Relaxed structures: Ga3PAsSb

Films of Ga3PAsSb with (100) faces were cut to different thicknesses. Each has the bulk's composition, and bare surfaces. Indices refer to the conventional cell of the ordered crystal (Imm2). On the tetragonal axes of the simpler crystal in which P and As aren't told apart, (100) is of the type {100}. The in-plane lattice was held at the bulk's, and all atoms relaxed.

The (100) surface of Ga3PAsSb (Imm2), 4.1 Å film, relaxed in PBE (VASP):
12
Lattice="4.1207 0 0 0 17.4406 0 0 0 15.06" pbc="T T F"
Sb 0 3.694 5.406
As 0 10.428 6.119
Ga 0 6.03 6.637
Ga 2.06 9.164 6.659
Ga 2.06 2.945 6.855
P 2.06 6.979 7.384
P 0 15.7 7.676
Ga 0 11.666 8.205
Ga 0 0.444 8.401
Ga 2.06 14.751 8.423
As 2.06 1.708 8.941
Sb 2.06 12.414 9.654

The (100) surface of Ga3PAsSb (Imm2), 6.2 Å film, relaxed in PBE (VASP):
18
Lattice="4.1207 0 0 0 17.4406 0 0 0 17.1199" pbc="T T F"
Sb 0 4.463 6.103
As 0 10.023 6.288
P 0 16.119 6.4
Ga 2.06 3.061 6.88
Ga 2.06 8.802 6.928
Ga 2.06 14.954 6.865
As 2.06 1.237 8.56
Ga 0 5.689 8.56
P 2.06 7.062 8.56
Ga 0 11.151 8.56
Sb 2.06 12.855 8.56
Ga 0 17.208 8.56
Ga 2.06 3.061 10.24
Ga 2.06 8.802 10.192
Ga 2.06 14.954 10.255
P 0 16.119 10.719
As 0 10.023 10.832
Sb 0 4.463 11.017

The (100) surface of Ga3PAsSb (Imm2), 8.2 Å film, relaxed in PBE (VASP):
24
Lattice="4.1207 0 0 0 17.4406 0 0 0 19.1799" pbc="T T F"
Sb 0 4.469 6.204
As 0 9.869 6.209
P 0 16.259 6.355
Ga 2.06 15.103 6.816
Ga 2.06 3.139 7.118
Ga 2.06 8.773 7.056
Ga 0 11.298 8.258
Sb 2.06 12.952 8.364
Ga 0 17.308 8.504
Ga 0 5.782 8.575
As 2.06 1.294 8.734
P 2.06 7.117 8.736
As 0 10.015 10.446
P 0 15.838 10.444
Ga 2.06 14.502 10.605
Ga 2.06 8.588 10.676
Sb 0 4.232 10.816
Ga 2.06 2.577 10.922
Ga 0 0.053 12.124
Ga 0 11.859 12.062
Ga 0 6.382 12.364
P 2.06 7.539 12.825
As 2.06 1.149 12.971
Sb 2.06 13.189 12.976
